Relaxed structures: Sr2HfZrO6

In Sr2HfZrO6, one O atom in 24 (6-fold site) was replaced by N or Cl. All runs used one cell of 40 atoms, in which the atoms and the lattice relaxed.

N substituting for O (6-fold site) in Sr2HfZrO6 (I4/m), 1 in 24, spin-polarized, relaxed in PBEsol:
{"group": "I4", "cell": {"a": 8.096, "c": 16.68}, "sites": [["Hf", "2a", 0, 0, 0.502], ["Hf", "2a", 0, 0, 0.9993], ["Hf", "4b", 0, 0.5, 0.25], ["N", "2a", 0, 0, 0.3754], ["O", "2a", 0, 0, 0.1226], ["O", "2a", 0, 0, 0.6267], ["O", "2a", 0, 0, 0.8753], ["O", "4b", 0, 0.5, 0.1254], ["O", "4b", 0, 0.5, 0.3746], ["O", "8c", 0.0593, 0.2496, 0.9993], ["O", "8c", 0.0593, 0.2494, 0.5015], ["O", "8c", 0.0595, 0.7489, 0.7506], ["O", "8c", 0.0595, 0.7489, 0.2487], ["Sr", "8c", 0.2484, 0.7484, 0.625], ["Sr", "8c", 0.25, 0.75, 0.8749], ["Zr", "2a", 0, 0, 0.248], ["Zr", "2a", 0, 0, 0.7506], ["Zr", "4b", 0, 0.5, 0.5]]}

Cl substituting for O (6-fold site) in Sr2HfZrO6 (I4/m), 1 in 24, relaxed in PBEsol:
{"group": "I4", "cell": {"a": 8.095, "c": 17.047}, "sites": [["Cl", "2a", 0, 0, 0.3755], ["Hf", "2a", 0, 0, 0.5178], ["Hf", "2a", 0, 0, 0.9968], ["Hf", "4b", 0, 0.5, 0.2496], ["O", "2a", 0, 0, 0.1168], ["O", "2a", 0, 0, 0.6322], ["O", "2a", 0, 0, 0.8755], ["O", "4b", 0, 0.5, 0.1255], ["O", "4b", 0, 0.5, 0.3743], ["O", "8c", 0.0575, 0.2476, 0.506], ["O", "8c", 0.0575, 0.7504, 0.2441], ["O", "8c", 0.0575, 0.2492, 0.9969], ["O", "8c", 0.0576, 0.7492, 0.7529], ["Sr", "8c", 0.2405, 0.2406, 0.8749], ["Sr", "8c", 0.2459, 0.254, 0.1251], ["Zr", "2a", 0, 0, 0.2324], ["Zr", "2a", 0, 0, 0.7533], ["Zr", "4b", 0, 0.5, 0.0006]]}
